Relaxed structures: TiS3

The amount of I in TiS3 was varied, by putting it in place of one S atom (site 1 of 3) in cells of 32, 16 and 8 atoms. In each cell the atoms and the lattice relaxed.

TiS3 (P21/m), relaxed in vdW-DF3-opt2 (Quantum ESPRESSO):
{"group": "P2_1/m", "cell": {"a": 4.958, "b": 3.393, "c": 8.758, "beta": 97.22}, "sites": [["S", "2e", 0.0328, 0.75, 0.8237], ["S", "2e", 0.2618, 0.25, 0.5509], ["S", "2e", 0.3821, 0.25, 0.1716], ["Ti", "2e", 0.216, 0.75, 0.3459]]}

TiS3 (P21/m), relaxed in r2SCAN+D3(BJ)-ATM (our DFT code):
{"group": "P2_1/m", "cell": {"a": 4.99, "b": 3.403, "c": 8.836, "beta": 97.29}, "sites": [["S", "2e", 0.0277, 0.75, 0.821], ["S", "2e", 0.2616, 0.25, 0.5498], ["S", "2e", 0.3788, 0.25, 0.1757], ["Ti", "2e", 0.2162, 0.75, 0.3481]]}

I substituting for S (site 1 of 3) in TiS3 (P21/m), 4.17% I, relaxed in r2SCAN+D3(BJ) (our DFT code):
32
Lattice="-4.9721 6.8095 -0.023 -4.9721 -6.8095 -0.023 3.8446 0 8.9167" pbc="T T T"
S -8.259 0.861 1.54
S -5.319 -2.562 1.582
S -3.287 -2.564 1.563
S -5.314 0.843 1.612
S -3.28 0.844 1.596
S -0.347 0.859 1.605
S -5.314 4.264 1.612
S -3.28 4.263 1.596
Ti -4.301 -4.256 3.082
Ti -4.298 -0.874 3.079
Ti 0.674 -0.828 3.102
Ti -4.291 2.554 3.099
S -1.804 -4.256 4.001
S -1.83 -0.865 3.999
S -6.802 -0.837 3.976
S -1.804 2.554 4.021
S -4.303 0.824 4.838
S -4.303 4.283 4.838
S -4.306 -2.558 4.858
S 0.667 0.855 4.881
Ti -1.793 -2.583 5.793
Ti -1.86 0.804 5.751
Ti -6.765 0.88 5.77
Ti -1.86 4.304 5.751
S -0.59 -4.256 7.229
S -5.791 -0.827 7.244
S -3.033 2.554 7.151
S -2.762 -4.256 7.318
S -2.847 -0.876 7.281
S -0.819 -0.876 7.267
S 2.125 -0.826 7.304
I -0.499 2.554 7.589

I substituting for S (site 1 of 3) in TiS3 (P21/m), 4.17% I, relaxed in rVV10 (our DFT code):
32
Lattice="-5.0522 6.8949 -0.0454 -5.0522 -6.8949 -0.0454 3.9461 0 9.0334" pbc="T T T"
S -8.361 0.873 1.508
S -5.374 -2.594 1.569
S -3.309 -2.596 1.554
S -5.371 0.851 1.609
S -3.304 0.856 1.589
S -0.322 0.87 1.615
S -5.371 4.321 1.609
S -3.304 4.316 1.589
Ti -4.345 -4.309 3.092
Ti -4.341 -0.887 3.09
Ti 0.711 -0.837 3.135
Ti -4.335 2.586 3.113
S -1.812 -4.309 4.039
S -1.839 -0.876 4.035
S -6.892 -0.848 3.99
S -1.809 2.586 4.058
S -4.357 -2.59 4.892
S -4.354 0.834 4.872
S 0.695 0.867 4.937
S -4.354 4.337 4.872
Ti -1.875 0.812 5.808
Ti -6.859 0.892 5.809
Ti -1.875 4.36 5.808
Ti -1.807 -2.616 5.855
S -3.067 2.586 7.215
S -0.598 -4.309 7.318
S -0.822 -0.886 7.348
S -5.874 -0.838 7.303
S -2.794 -4.309 7.392
S -2.882 -0.887 7.36
S 2.17 -0.837 7.406
I -0.5 2.586 7.693

I substituting for S (site 1 of 3) in TiS3 (P21/m), 4.17% I, relaxed in r2SCAN+D3(BJ)-ATM (our DFT code):
32
Lattice="-4.9832 6.8176 -0.0223 -4.9832 -6.8176 -0.0223 3.8516 0 8.9816" pbc="T T T"
S -5.328 -2.564 1.613
S -3.296 -2.567 1.599
S -5.323 0.844 1.641
S -3.289 0.846 1.627
S -8.279 0.862 1.576
S -0.345 0.86 1.635
S -5.323 4.269 1.641
S -3.289 4.267 1.627
Ti -4.312 -4.261 3.116
Ti -4.309 -0.874 3.112
Ti 0.674 -0.83 3.135
Ti -4.302 2.557 3.131
S -1.809 -4.261 4.034
S -1.835 -0.866 4.032
S -6.818 -0.838 4.01
S -1.808 2.557 4.055
S -4.317 -2.561 4.892
S -4.313 0.826 4.871
S 0.666 0.856 4.914
S -4.313 4.287 4.871
Ti -1.798 -2.586 5.826
Ti -1.864 0.804 5.784
Ti -6.781 0.882 5.803
Ti -1.864 4.309 5.784
S -3.035 2.557 7.182
S -0.598 -4.261 7.264
S -2.853 -0.877 7.312
S -0.825 -0.878 7.302
S -5.808 -0.826 7.28
S 2.13 -0.827 7.334
S -2.769 -4.261 7.351
I -0.504 2.557 7.639

I substituting for S (site 1 of 3) in TiS3 (P21/m), 4.17% I, relaxed in HSE06+D3(BJ) (our DFT code):
32
Lattice="-4.8744 6.7121 -0.0253 -4.8744 -6.7121 -0.0253 3.7742 0 8.6771" pbc="T T T"
S -8.082 0.849 1.439
S -5.232 -2.527 1.498
S -3.207 -2.527 1.464
S -5.228 0.831 1.528
S -3.201 0.831 1.502
S -0.357 0.849 1.524
S -5.228 4.203 1.528
S -3.201 4.203 1.502
Ti -4.21 -4.195 2.97
Ti -4.211 -0.864 2.967
Ti 0.663 -0.814 2.993
Ti -4.204 2.517 2.987
S -1.766 -4.195 3.88
S -1.789 -0.852 3.882
S -6.663 -0.826 3.857
S -1.768 2.517 3.899
S -4.215 -2.522 4.737
S -4.217 0.81 4.714
S -4.217 4.224 4.714
S 0.659 0.844 4.762
Ti -1.825 0.797 5.627
Ti -6.626 0.868 5.64
Ti -1.825 4.237 5.627
Ti -1.752 -2.546 5.665
S -3.006 2.517 6.995
S -0.544 -4.195 7.059
S -2.796 -0.864 7.142
S -0.776 -0.858 7.109
S -5.65 -0.82 7.084
S -2.719 -4.195 7.167
S 2.078 -0.814 7.167
I -0.48 2.517 7.393

I substituting for S (site 1 of 3) in TiS3 (P21/m), 8.33% I, relaxed in r2SCAN+D3(BJ) (our DFT code):
16
Lattice="-5.0145 3.4092 -0.0383 5.0145 3.4092 0.0383 1.1106 -3.4092 -9.0417" pbc="T T T"
S -2.202 0.847 -7.404
S 2.813 0.858 -7.366
S 0.777 -2.562 -7.346
S 0.777 0.857 -7.346
Ti 1.789 -0.852 -5.876
Ti 1.803 2.557 -5.847
S -0.697 -0.852 -4.953
S -0.739 2.557 -4.975
S 1.786 0.833 -4.111
S 1.786 4.281 -4.111
Ti -0.73 0.885 -3.189
Ti -0.73 4.229 -3.189
S 0.472 2.557 -1.806
S 3.06 2.557 -1.819
S -1.685 2.557 -1.656
I 0.606 5.966 -1.341

I substituting for S (site 1 of 3) in TiS3 (P21/m), 8.33% I, relaxed in rVV10 (our DFT code):
16
Lattice="-5.1042 3.4495 -0.0526 5.1042 3.4495 0.0526 1.1054 -3.4495 -9.1455" pbc="T T T"
S -2.251 0.857 -7.506
S 2.854 0.868 -7.454
S 0.784 -2.59 -7.433
S 0.784 0.865 -7.433
Ti 1.811 -0.862 -5.944
Ti 1.824 2.587 -5.914
S -0.717 -0.862 -5.014
S -0.769 2.587 -5.037
S 1.802 0.844 -4.155
S 1.802 4.33 -4.155
Ti -0.757 0.895 -3.23
Ti -0.757 4.279 -3.23
S 0.45 2.587 -1.817
S 3.108 2.587 -1.837
S -1.727 2.587 -1.675
I 0.6 6.037 -1.328

I substituting for S (site 1 of 3) in TiS3 (P21/m), 8.33% I, relaxed in r2SCAN+D3(BJ)-ATM (our DFT code):
16
Lattice="-5.0265 3.4133 -0.0375 5.0265 3.4133 0.0375 1.1153 -3.4133 -9.1137" pbc="T T T"
S 0.782 -2.566 -7.385
S -2.208 0.846 -7.44
S 0.782 0.859 -7.385
S 2.818 0.86 -7.403
Ti 1.793 -0.853 -5.913
Ti 1.807 2.56 -5.883
S -0.697 -0.853 -4.989
S -0.742 2.56 -5.01
S 1.79 0.834 -4.147
S 1.79 4.286 -4.147
Ti -0.73 0.886 -3.226
Ti -0.73 4.234 -3.226
S 3.073 2.56 -1.859
S 0.469 2.56 -1.844
S -1.685 2.56 -1.692
I 0.608 5.973 -1.361

I substituting for S (site 1 of 3) in TiS3 (P21/m), 8.33% I, relaxed in HSE06+D3(BJ) (our DFT code):
16
Lattice="-4.8987 3.3595 -0.0392 4.8987 3.3595 0.0392 1.0814 -3.3595 -8.7833" pbc="T T T"
S -2.134 0.837 -7.251
S 0.737 -2.524 -7.183
S 0.737 0.844 -7.183
S 2.765 0.843 -7.212
Ti 1.748 -0.84 -5.735
Ti 1.763 2.52 -5.709
S -0.688 -0.84 -4.823
S -0.714 2.52 -4.847
S 1.744 0.818 -3.979
S 1.744 4.221 -3.979
Ti -0.717 0.874 -3.072
Ti -0.717 4.165 -3.072
S 0.492 2.52 -1.703
S 2.967 2.52 -1.691
S -1.665 2.52 -1.548
I 0.591 5.879 -1.28

I substituting for S (site 1 of 3) in TiS3 (P21/m), 16.7% I, relaxed in r2SCAN+D3(BJ) (our DFT code):
8
Lattice="0 -3.4388 0 -5.489 0 0.0816 1.419 0 -8.9819" pbc="T T T"
S -2.201 -2.579 -7.344
S -4.243 -2.579 -7.171
Ti -3.093 -0.86 -5.775
S -0.742 -0.86 -4.851
S -3.373 -2.579 -4.092
Ti -1.165 -2.579 -3.156
S -2.098 -0.86 -1.621
I -4.854 -0.86 -1.51

I substituting for S (site 1 of 3) in TiS3 (P21/m), 16.7% I, relaxed in rVV10 (our DFT code):
8
Lattice="0 -3.4785 0 -5.6201 0 0.0769 1.4441 0 -9.0584" pbc="T T T"
S -2.23 -2.609 -7.428
S -4.304 -2.609 -7.241
Ti -3.127 -0.87 -5.833
S -0.768 -0.87 -4.882
S -3.467 -2.609 -4.139
Ti -1.26 -2.609 -3.188
S -2.174 -0.87 -1.622
I -4.994 -0.87 -1.517

I substituting for S (site 1 of 3) in TiS3 (P21/m), 16.7% I, relaxed in vdW-DF3-opt2 (Quantum ESPRESSO):
8
Lattice="0 -3.4313 0 -5.4366 0 0.0463 1.3486 0 -8.9265" pbc="T T T"
S -2.228 -2.573 -7.327
S -4.299 -2.573 -7.173
Ti -3.154 -0.858 -5.767
S -0.737 -0.858 -4.865
S -3.366 -2.573 -4.065
Ti -1.117 -2.573 -3.149
S -2.08 -0.858 -1.617
I -4.808 -0.858 -1.512

I substituting for S (site 1 of 3) in TiS3 (P21/m), 16.7% I, relaxed in r2SCAN+D3(BJ)-ATM (our DFT code):
8
Lattice="0 -3.4429 0 -5.5184 0 0.0933 1.4447 0 -9.0445" pbc="T T T"
S -2.195 -2.582 -7.373
S -4.237 -2.582 -7.196
Ti -3.083 -0.861 -5.8
S -0.743 -0.861 -4.87
S -3.383 -2.582 -4.12
Ti -1.184 -2.582 -3.181
S -2.107 -0.861 -1.645
I -4.88 -0.861 -1.526

I substituting for S (site 1 of 3) in TiS3 (P21/m), 16.7% I, relaxed in HSE06+D3(BJ) (our DFT code):
8
Lattice="0 -3.3858 0 -5.4845 0 0.0684 1.401 0 -8.6623" pbc="T T T"
S -2.209 -2.539 -7.156
S -4.243 -2.539 -6.966
Ti -3.087 -0.846 -5.598
S -0.766 -0.846 -4.69
S -3.367 -2.539 -3.935
Ti -1.17 -2.539 -2.979
I -4.856 -0.846 -1.476
S -2.121 -0.846 -1.507
